Relaxed structures: FePt2Ni5

Biaxial strain was applied to FePt2Ni5 in the (001) plane. Positive strain is tensile. The atoms and the rest of the lattice relaxed, so that the only stress is the imposed one.

FePt2Ni5 (P4/mmm), -1.5% biaxial strain in the (001) plane, spin-polarized, relaxed in PBEsol (VASP):
{"group": "P4/mmm", "cell": {"a": 5.032, "c": 3.672}, "sites": [["Fe", "1c", 0.5, 0.5, 0], ["Ni", "1a", 0, 0, 0], ["Ni", "4k", 0.2509, 0.2509, 0.5], ["Pt", "2f", 0, 0.5, 0]]}

FePt2Ni5 (P4/mmm), -0.75% biaxial strain in the (001) plane, spin-polarized, relaxed in PBEsol (VASP):
{"group": "P4/mmm", "cell": {"a": 5.07, "c": 3.641}, "sites": [["Fe", "1c", 0.5, 0.5, 0], ["Ni", "1a", 0, 0, 0], ["Ni", "4k", 0.2509, 0.2509, 0.5], ["Pt", "2f", 0, 0.5, 0]]}

FePt2Ni5 (P4/mmm), +0.75% biaxial strain in the (001) plane, spin-polarized, relaxed in PBEsol (VASP):
{"group": "P4/mmm", "cell": {"a": 5.147, "c": 3.576}, "sites": [["Fe", "1c", 0.5, 0.5, 0], ["Ni", "1a", 0, 0, 0], ["Ni", "4k", 0.251, 0.251, 0.5], ["Pt", "2f", 0, 0.5, 0]]}

FePt2Ni5 (P4/mmm), +1.5% biaxial strain in the (001) plane, spin-polarized, relaxed in PBEsol (VASP):
{"group": "P4/mmm", "cell": {"a": 5.185, "c": 3.543}, "sites": [["Fe", "1c", 0.5, 0.5, 0], ["Ni", "1a", 0, 0, 0], ["Ni", "4k", 0.2511, 0.2511, 0.5], ["Pt", "2f", 0, 0.5, 0]]}

FePt2Ni5 (P4/mmm), +1.5% biaxial strain in the (001) plane, other dimensions held, spin-polarized, relaxed in PBEsol (VASP):
{"group": "P4/mmm", "cell": {"a": 5.185, "c": 3.609}, "sites": [["Fe", "1c", 0.5, 0.5, 0], ["Ni", "1a", 0, 0, 0], ["Ni", "4k", 0.251, 0.251, 0.5], ["Pt", "2f", 0, 0.5, 0]]}
